Relaxed structures: Hf2CH

In Hf2CH, one C atom in 7 was replaced by B, N or O. All runs used one cell of 28 atoms, in which the atoms and the lattice relaxed.

Hf2CH (R-3m), relaxed in PBEsol (VASP):
{"group": "R-3m", "cell": {"a": 3.27, "c": 15.453}, "sites": [["C", "3b", 0, 0, 0.5], ["H", "3a", 0, 0, 0], ["Hf", "6c", 0, 0, 0.2448]]}

B substituting for C in Hf2CH (R-3m), 1 in 7, relaxed in PBEsol (VASP):
{"group": "R-3", "cell": {"a": 8.713, "c": 15.401}, "sites": [["B", "3a", 0, 0, 0], ["C", "18f", 0.0461, 0.8101, 0.6667], ["H", "3b", 0, 0, 0.5], ["H", "18f", 0.051, 0.8105, 0.1676], ["Hf", "6c", 0, 0, 0.2548], ["Hf", "18f", 0.047, 0.8092, 0.4112], ["Hf", "18f", 0.0485, 0.8054, 0.9214]]}

N substituting for C in Hf2CH (R-3m), 1 in 7, relaxed in PBEsol (VASP):
{"group": "R-3", "cell": {"a": 8.608, "c": 15.49}, "sites": [["C", "18f", 0.0485, 0.2394, 0.1666], ["H", "3a", 0, 0, 0], ["H", "18f", 0.0452, 0.2378, 0.6667], ["Hf", "6c", 0, 0, 0.2452], ["Hf", "18f", 0.0475, 0.2356, 0.4216], ["Hf", "18f", 0.048, 0.2384, 0.9118], ["N", "3b", 0, 0, 0.5]]}

O substituting for C in Hf2CH (R-3m), 1 in 7, relaxed in PBEsol (VASP):
{"group": "R-3", "cell": {"a": 8.585, "c": 15.535}, "sites": [["C", "18f", 0.049, 0.8092, 0.6664], ["H", "3b", 0, 0, 0.5], ["H", "18f", 0.0427, 0.8027, 0.1683], ["Hf", "6c", 0, 0, 0.2542], ["Hf", "18f", 0.0483, 0.8107, 0.9202], ["Hf", "18f", 0.0484, 0.8098, 0.4119], ["O", "3a", 0, 0, 0]]}
